Relaxed structures: Pb4SSe2Te

In Pb4SSe2Te, a fraction x of the Pb atoms was replaced by Sn. Every composition used one cell of 8 atoms with 4 of these sites, and the atoms and the lattice relaxed.

Pb4SSe2Te (Pmm2), relaxed in r2SCAN (our DFT code):
{"group": "Pmm2", "cell": {"a": 4.381, "b": 6.252, "c": 8.918}, "sites": [["Pb", "1a", 0, 0, 0.0142], ["Pb", "1a", 0, 0, 0.4895], ["Pb", "1d", 0.5, 0.5, 0.2381], ["Pb", "1d", 0.5, 0.5, 0.7181], ["S", "1b", 0, 0.5, 0.5089], ["Se", "1b", 0, 0.5, 0.0133], ["Se", "1c", 0.5, 0, 0.2592], ["Te", "1c", 0.5, 0, 0.7588]]}

Pb4SSe2Te (Pmm2), relaxed in optB86b-vdW (VASP):
{"group": "Pmm2", "cell": {"a": 4.371, "b": 6.222, "c": 8.789}, "sites": [["Pb", "1a", 0, 0, 0.0164], ["Pb", "1a", 0, 0, 0.4912], ["Pb", "1d", 0.5, 0.5, 0.2448], ["Pb", "1d", 0.5, 0.5, 0.7259], ["S", "1b", 0, 0.5, 0.502], ["Se", "1b", 0, 0.5, 0.0049], ["Se", "1c", 0.5, 0, 0.2574], ["Te", "1c", 0.5, 0, 0.7574]]}

Pb4SSe2Te (Pmm2), relaxed in HSE06 (our DFT code):
{"group": "Pmm2", "cell": {"a": 4.376, "b": 6.23, "c": 8.921}, "sites": [["Pb", "1a", 0, 0, 0.0138], ["Pb", "1a", 0, 0, 0.4895], ["Pb", "1d", 0.5, 0.5, 0.238], ["Pb", "1d", 0.5, 0.5, 0.718], ["S", "1b", 0, 0.5, 0.5098], ["Se", "1b", 0, 0.5, 0.014], ["Se", "1c", 0.5, 0, 0.2587], ["Te", "1c", 0.5, 0, 0.7581]]}

Pb4SSe2Te (Pmm2), relaxed in rev-vdW-DF2 (CP2K):
{"group": "Pmm2", "cell": {"a": 4.439, "b": 6.328, "c": 8.965}, "sites": [["Pb", "1a", 0, 0, 0.014], ["Pb", "1a", 0, 0, 0.4894], ["Pb", "1d", 0.5, 0.5, 0.2419], ["Pb", "1d", 0.5, 0.5, 0.7232], ["S", "1b", 0, 0.5, 0.506], ["Se", "1b", 0, 0.5, 0.0087], ["Se", "1c", 0.5, 0, 0.2585], ["Te", "1c", 0.5, 0, 0.7584]]}

SnPb3SSe2Te (Pmm2), unstable to distortion according to a learned potential, relaxed in r2SCAN (our DFT code):
{"group": "Pmm2", "cell": {"a": 4.355, "b": 6.21, "c": 8.845}, "sites": [["Pb", "1a", 0, 0, 0.487], ["Pb", "1d", 0.5, 0.5, 0.2372], ["Pb", "1d", 0.5, 0.5, 0.7199], ["S", "1b", 0, 0.5, 0.5072], ["Se", "1b", 0, 0.5, 0.0096], ["Se", "1c", 0.5, 0, 0.2577], ["Sn", "1a", 0, 0, 0.0122], ["Te", "1c", 0.5, 0, 0.7692]]}

SnPb3SSe2Te (Pmm2), unstable to distortion according to a learned potential, relaxed in PBEsol (our DFT code):
{"group": "Pmm2", "cell": {"a": 4.301, "b": 6.138, "c": 8.614}, "sites": [["Pb", "1a", 0, 0, 0.49], ["Pb", "1d", 0.5, 0.5, 0.2519], ["Pb", "1d", 0.5, 0.5, 0.7355], ["S", "1b", 0, 0.5, 0.4996], ["Se", "1b", 0, 0.5, 0.0019], ["Se", "1c", 0.5, 0, 0.2467], ["Sn", "1a", 0, 0, 0.0147], ["Te", "1c", 0.5, 0, 0.7597]]}

SnPb3SSe2Te (Pmm2), unstable to distortion according to a learned potential, relaxed in HSE06 (our DFT code):
{"group": "Pmm2", "cell": {"a": 4.351, "b": 6.191, "c": 8.841}, "sites": [["Pb", "1a", 0, 0, 0.4876], ["Pb", "1d", 0.5, 0.5, 0.2375], ["Pb", "1d", 0.5, 0.5, 0.7203], ["S", "1b", 0, 0.5, 0.508], ["Se", "1b", 0, 0.5, 0.0102], ["Se", "1c", 0.5, 0, 0.2564], ["Sn", "1a", 0, 0, 0.0126], ["Te", "1c", 0.5, 0, 0.7674]]}

Sn2Pb2SSe2Te (Pmm2), relaxed in r2SCAN (our DFT code):
{"group": "Pmm2", "cell": {"a": 4.284, "b": 6.177, "c": 9.054}, "sites": [["Pb", "1a", 0, 0, 0.0106], ["Pb", "1a", 0, 0, 0.4861], ["S", "1b", 0, 0.5, 0.5251], ["Se", "1b", 0, 0.5, 0.0286], ["Se", "1c", 0.5, 0, 0.2536], ["Sn", "1d", 0.5, 0.5, 0.2322], ["Sn", "1d", 0.5, 0.5, 0.7108], ["Te", "1c", 0.5, 0, 0.7529]]}

Sn2Pb2SSe2Te (Pmm2), relaxed in PBEsol (our DFT code):
{"group": "Pmm2", "cell": {"a": 4.263, "b": 6.095, "c": 8.757}, "sites": [["Pb", "1a", 0, 0, 0.0126], ["Pb", "1a", 0, 0, 0.4878], ["S", "1b", 0, 0.5, 0.5181], ["Se", "1b", 0, 0.5, 0.0186], ["Se", "1c", 0.5, 0, 0.2539], ["Sn", "1d", 0.5, 0.5, 0.2374], ["Sn", "1d", 0.5, 0.5, 0.718], ["Te", "1c", 0.5, 0, 0.7536]]}

Sn2Pb2SSe2Te (Pmm2), relaxed in optB86b-vdW (VASP):
{"group": "Pmm2", "cell": {"a": 4.302, "b": 6.149, "c": 8.848}, "sites": [["Pb", "1a", 0, 0, 0.0133], ["Pb", "1a", 0, 0, 0.4883], ["S", "1b", 0, 0.5, 0.5169], ["Se", "1b", 0, 0.5, 0.0183], ["Se", "1c", 0.5, 0, 0.2545], ["Sn", "1d", 0.5, 0.5, 0.2372], ["Sn", "1d", 0.5, 0.5, 0.7172], ["Te", "1c", 0.5, 0, 0.7542]]}

Sn2Pb2SSe2Te (Pmm2), relaxed in HSE06 (our DFT code):
{"group": "Pmm2", "cell": {"a": 4.291, "b": 6.158, "c": 9.026}, "sites": [["Pb", "1a", 0, 0, 0.0105], ["Pb", "1a", 0, 0, 0.4866], ["S", "1b", 0, 0.5, 0.5244], ["Se", "1b", 0, 0.5, 0.0277], ["Se", "1c", 0.5, 0, 0.2538], ["Sn", "1d", 0.5, 0.5, 0.2326], ["Sn", "1d", 0.5, 0.5, 0.7115], ["Te", "1c", 0.5, 0, 0.7529]]}

Sn2Pb2SSe2Te (Pmm2), relaxed in rev-vdW-DF2 (CP2K):
{"group": "Pmm2", "cell": {"a": 4.369, "b": 6.25, "c": 9.022}, "sites": [["Pb", "1a", 0, 0, 0.0112], ["Pb", "1a", 0, 0, 0.4866], ["S", "1b", 0, 0.5, 0.5184], ["Se", "1b", 0, 0.5, 0.0209], ["Se", "1c", 0.5, 0, 0.2559], ["Sn", "1d", 0.5, 0.5, 0.2359], ["Sn", "1d", 0.5, 0.5, 0.7155], ["Te", "1c", 0.5, 0, 0.7555]]}

Sn3PbSSe2Te (Pmm2), unstable to distortion according to a learned potential, relaxed in PBEsol (our DFT code):
{"group": "Pmm2", "cell": {"a": 4.244, "b": 6.051, "c": 8.51}, "sites": [["Pb", "1d", 0.5, 0.5, 0.2485], ["S", "1b", 0, 0.5, 0.5103], ["Se", "1b", 0, 0.5, 0.9975], ["Se", "1c", 0.5, 0, 0.255], ["Sn", "1a", 0, 0, 0.0134], ["Sn", "1a", 0, 0, 0.4898], ["Sn", "1d", 0.5, 0.5, 0.7313], ["Te", "1c", 0.5, 0, 0.7542]]}

Sn3PbSSe2Te (Pmm2), unstable to distortion according to a learned potential, relaxed in HSE06 (our DFT code):
{"group": "Pmm2", "cell": {"a": 4.28, "b": 6.12, "c": 8.794}, "sites": [["Pb", "1d", 0.5, 0.5, 0.235], ["S", "1b", 0, 0.5, 0.5181], ["Se", "1b", 0, 0.5, 0.0074], ["Se", "1c", 0.5, 0, 0.2678], ["Sn", "1a", 0, 0, 0.0056], ["Sn", "1a", 0, 0, 0.4854], ["Sn", "1d", 0.5, 0.5, 0.718], ["Te", "1c", 0.5, 0, 0.7626]]}

Sn4SSe2Te (Pmm2), unstable to distortion according to a learned potential, relaxed in r2SCAN (our DFT code):
{"group": "Pmm2", "cell": {"a": 4.237, "b": 6.104, "c": 8.803}, "sites": [["S", "1b", 0, 0.5, 0.5177], ["Se", "1b", 0, 0.5, 0.0194], ["Se", "1c", 0.5, 0, 0.2631], ["Sn", "1a", 0, 0, 0.0077], ["Sn", "1a", 0, 0, 0.4839], ["Sn", "1d", 0.5, 0.5, 0.2337], ["Sn", "1d", 0.5, 0.5, 0.7134], ["Te", "1c", 0.5, 0, 0.761]]}

Sn4SSe2Te (Pmm2), unstable to distortion according to a learned potential, relaxed in optB86b-vdW (VASP):
{"group": "Pmm2", "cell": {"a": 4.254, "b": 6.081, "c": 8.616}, "sites": [["S", "1b", 0, 0.5, 0.5094], ["Se", "1b", 0, 0.5, 0.0101], ["Se", "1c", 0.5, 0, 0.257], ["Sn", "1a", 0, 0, 0.0142], ["Sn", "1a", 0, 0, 0.4889], ["Sn", "1d", 0.5, 0.5, 0.2417], ["Sn", "1d", 0.5, 0.5, 0.7223], ["Te", "1c", 0.5, 0, 0.7566]]}

Sn4SSe2Te (Pmm2), unstable to distortion according to a learned potential, relaxed in HSE06 (our DFT code):
{"group": "Pmm2", "cell": {"a": 4.237, "b": 6.089, "c": 8.822}, "sites": [["S", "1b", 0, 0.5, 0.5175], ["Se", "1b", 0, 0.5, 0.0195], ["Se", "1c", 0.5, 0, 0.2638], ["Sn", "1a", 0, 0, 0.0071], ["Sn", "1a", 0, 0, 0.4837], ["Sn", "1d", 0.5, 0.5, 0.2335], ["Sn", "1d", 0.5, 0.5, 0.7132], ["Te", "1c", 0.5, 0, 0.7616]]}

Sn4SSe2Te (Pmm2), unstable to distortion according to a learned potential, relaxed in rev-vdW-DF2 (CP2K):
{"group": "Pmm2", "cell": {"a": 4.317, "b": 6.183, "c": 8.814}, "sites": [["S", "1b", 0, 0.5, 0.5126], ["Se", "1b", 0, 0.5, 0.0139], ["Se", "1c", 0.5, 0, 0.2612], ["Sn", "1a", 0, 0, 0.0093], ["Sn", "1a", 0, 0, 0.4858], ["Sn", "1d", 0.5, 0.5, 0.2383], ["Sn", "1d", 0.5, 0.5, 0.7188], ["Te", "1c", 0.5, 0, 0.7601]]}
